Relaxed structures: TiO2

Films of TiO2 were cut with (001) or (100) faces. Each has the bulk's composition, and bare surfaces. The in-plane lattice was held at the bulk's, and all atoms relaxed.

The (001) surface of TiO2 (C2/m), 12.5 Å film, relaxed in LDA (CP2K):
24
Lattice="6.3124 0.0031 0 -1.0834 3.5329 0 0 0 23.8797" pbc="T T F"
O 3.435 2.986 6.545
O 1.83 0.561 6.712
O -0.23 1.862 6.788
Ti 1.746 2.468 7.067
Ti 5.102 3.497 7.076
O 1.87 2.506 8.825
O 4.97 3.457 8.865
Ti 1.737 2.465 10.634
Ti 5.161 3.515 10.623
O 1.827 0.56 10.694
O -0.253 1.855 11.015
O 3.431 2.985 11.137
O 1.604 2.425 12.743
O 0.06 0.018 12.865
O 4.292 1.316 13.186
Ti 3.298 2.944 13.246
Ti -0.125 1.894 13.256
O 0.066 1.953 15.015
O 3.166 2.903 15.054
Ti -0.066 1.912 16.804
Ti 3.289 2.941 16.812
O 0.036 0.011 17.092
O 4.289 1.315 17.168
O 1.601 2.423 17.334

The (100) surface of TiO2 (C2/m), 11.6 Å film, relaxed in r2SCAN (VASP):
24
Lattice="3.744 0 0 0 6.5597 0 0 0 24.3278" pbc="T T F"
O 0 3.451 6.433
Ti 1.872 3.618 6.99
O 0 0.623 7.699
O 1.872 5.188 7.72
Ti 1.872 0.43 8.129
O 1.872 2.517 8.5
O 1.872 0.423 9.968
Ti 1.872 2.505 10.386
O 0 2.353 10.833
O 1.872 4.313 10.798
Ti 1.872 5.922 11.546
O 0 6.198 12.031
O 1.872 1.576 12.297
Ti 0 1.852 12.782
O 0 3.461 13.53
O 1.872 5.421 13.495
Ti 0 5.269 13.942
O 0 0.792 14.36
O 0 5.257 15.828
Ti 0 0.784 16.198
O 1.872 0.591 16.629
O 0 2.586 16.608
Ti 0 4.155 17.338
O 1.872 4.323 17.894

The (100) surface of TiO2 (C2/m), 11.6 Å film, relaxed in PBEsol (Quantum ESPRESSO):
24
Lattice="3.7258 0 0 0 6.5255 0 0 0 24.3278" pbc="T T F"
O 0 3.425 6.458
Ti 1.863 3.596 7.008
O 0 0.624 7.727
O 1.863 5.165 7.719
Ti 1.863 0.431 8.15
O 1.863 2.511 8.52
O 1.863 0.412 9.975
Ti 1.863 2.492 10.394
O 0 2.34 10.836
O 1.863 4.29 10.81
Ti 1.863 5.893 11.554
O 0 6.171 12.036
O 1.863 1.562 12.292
Ti 0 1.84 12.774
O 0 3.444 13.518
O 1.863 5.393 13.492
Ti 0 5.241 13.934
O 0 0.795 14.352
O 0 5.222 15.808
Ti 0 0.776 16.178
O 1.863 0.583 16.601
O 0 2.568 16.609
Ti 0 4.137 17.32
O 1.863 4.309 17.87

The (100) surface of TiO2 (C2/m), 11.6 Å film, relaxed in LDA (CP2K):
24
Lattice="3.6953 0 0 0 6.476 0 0 0 24.3278" pbc="T T F"
O 0 3.411 6.516
Ti 1.848 3.574 7.061
O 0 0.621 7.735
O 1.848 5.114 7.821
Ti 1.848 0.433 8.173
O 1.848 2.483 8.547
O 1.848 0.423 9.99
Ti 1.848 2.473 10.411
O 1.848 4.262 10.811
O 0 2.323 10.854
Ti 1.848 5.858 11.554
O 0 6.139 12.041
O 1.848 1.536 12.286
Ti 0 1.816 12.774
O 0 3.413 13.517
O 1.848 5.352 13.474
Ti 0 5.201 13.917
O 0 0.776 14.338
O 0 5.192 15.781
Ti 0 0.766 16.155
O 0 2.561 16.507
O 1.848 0.577 16.593
Ti 0 4.101 17.267
O 1.848 4.263 17.812
